Cubic V2MoRh from first principles

This crystal was derived from V2MoRu (Fm-3m) by replacing Ru by Rh.

How was it computed?
We optimised the atoms and lattice with plane-wave r2SCAN in our DFT code, keeping the symmetry. For comparison we relaxed it with the hybrid HSE06 (our DFT code).

Computing times, on virtual CPUs of a shared AMD EPYC server
Method | k-points | One run
r2SCAN (our DFT code) | 11×11×11 | 16 s on 1 CPU
r2SCAN+SOC (our DFT code) | 11×11×11 | 35 s on 1 CPU
HSE06 (our DFT code) | 9×9×9 | 20 s on 4 CPUs
RPA@r2SCAN (VASP) | n/a | not given
One run is the wall time to compute the 4-atom cell from scratch, at fixed geometry with those k-points, plus any analysis of its bands, orbitals and charges, which differs between methods. The RPA's time for a cell covers about twenty starts of its program, on the primitive cell and several k-meshes, which count as one run.

The plasma energy is the unscreened one, from the bands' slopes on the Fermi surface, which was sampled on a fine grid of its own, and not on the k-mesh. It is not the plasmon's energy, which is shifted by transitions between bands. Among metals that have been measured, Drude fits to optical data mostly come within 10% of such values for simple and noble metals. They are up to about 40% lower for transition metals and their compounds, and lower still for strongly correlated ones. The resistivity is only the part that phonons cause in a perfect, ordered crystal, by the Boltzmann equation with harmonic phonons and no thermal expansion. In tests, half of 74 compounds measured 1.1 to 2 times r2SCAN's value, or 1.2 to 2.1 times PBEsol's, in part from their defects. A quarter measured more, carbides often several times as much, and a few about a third less than was computed. With a mean free path under about 3 nm a real metal's resistivity begins to saturate. That is left out, and may be why PBEsol puts titanium's and vanadium's about 25% high. Vanadium's is 60% high in r2SCAN, which makes its coupling too strong. HSE06 tends to make a metal's bands too wide and its moments too large, so a GGA is often nearer to measurement.

What does the calculation predict?
Property | r2SCAN | HSE06
Formation energy (eV/atom) | −0.249 | −0.280
Volume per atom (Å³) | 13.83 | 13.62
Resistivity from phonons at 300 K (mean over directions), in μΩ cm | 53.2 | n/a
Drude plasma energy (mean over directions), in eV | 4.89 | n/a

It has no band gap in r2SCAN, and the states at the Fermi level are mainly V d. It has none in HSE06 either. Local-orbital vdW-DF2 in the program SIESTA disagrees on the volume per atom, giving 15.05 Å³.

What is known of its stability?
At 0 K, r2SCAN finds no imaginary vibration in a supercell of 256 atoms. The RPA's numerical error is about 5 meV per atom in a crystal with a clear gap and 15 in one without, or at times three times that, so it doesn't resolve smaller differences. In RPA@r2SCAN (VASP), at the r2SCAN geometry, this crystal's formation energy from the elements is −0.237 eV/atom.

Where are the atoms?
The crystal is cubic (Fm-3m). Its primitive cell in POSCAR format:
V2MoRh
1.0
0 3.0243 3.0243
3.0243 0 3.0243
3.0243 3.0243 0
V Mo Rh
2 1 1
Direct
0.25 0.25 0.25
0.75 0.75 0.75
0 0 0
0.5 0.5 0.5